Relaxed structures: WMoGeSi3

One point defect at a time was put into WMoGeSi3: Mo-on-Ge antisite; W-on-Mo antisite. The perfect cell has 36 atoms. Its lattice was held, and the atoms relaxed.

A neutral Mo-on-Ge antisite in WMoGeSi3 (Amm2), 36-atom cell, relaxed in PBEsol:
{"group": "Imm2", "cell": {"a": 9.112, "b": 13.686, "c": 7.911}, "sites": [["Ge", "2a", 0, 0, 0.0846], ["Ge", "4d", 0, 0.167, 0.5839], ["Ge", "4d", 0, 0.3329, 0.0843], ["Mo", "2b", 0, 0.5, 0.5831], ["Mo", "4c", 0.2498, 0.5, 0.7545], ["Mo", "8e", 0.2484, 0.168, 0.7523], ["Si", "2a", 0, 0, 0.4166], ["Si", "2b", 0, 0.5, 0.9138], ["Si", "4c", 0.2491, 0, 0.5862], ["Si", "4c", 0.2493, 0, 0.912], ["Si", "4d", 0, 0.165, 0.9158], ["Si", "4d", 0, 0.3323, 0.414], ["Si", "8e", 0.249, 0.3342, 0.5834], ["Si", "8e", 0.249, 0.167, 0.4137], ["W", "2a", 0, 0, 0.7502], ["W", "2b", 0, 0.5, 0.2521], ["W", "4d", 0, 0.1658, 0.2499], ["W", "4d", 0, 0.3336, 0.7502]]}

A neutral W-on-Mo antisite in WMoGeSi3 (Amm2), 36-atom cell, relaxed in PBEsol:
{"group": "Imm2", "cell": {"a": 9.112, "b": 13.686, "c": 7.911}, "sites": [["Ge", "4c", 0.2493, 0.5, 0.3339], ["Ge", "8e", 0.2499, 0.1666, 0.3342], ["Mo", "2b", 0, 0.5, 0.5038], ["Mo", "4d", 0, 0.1667, 0.5037], ["Mo", "4d", 0, 0.3333, 0.0037], ["Si", "2a", 0, 0, 0.3358], ["Si", "2a", 0, 0, 0.6624], ["Si", "2b", 0, 0.5, 0.162], ["Si", "2b", 0, 0.5, 0.8356], ["Si", "4c", 0.2497, 0.5, 0.6651], ["Si", "4d", 0, 0.1668, 0.8355], ["Si", "4d", 0, 0.167, 0.1624], ["Si", "4d", 0, 0.3333, 0.3356], ["Si", "4d", 0, "1/3", 0.6621], ["Si", "8e", 0.2499, 0.1667, 0.6648], ["W", "2a", 0, 0, 0.0038], ["W", "4c", 0.2498, 0.5, 0.9995], ["W", "8e", 0.2498, 0.3333, 0.4994]]}
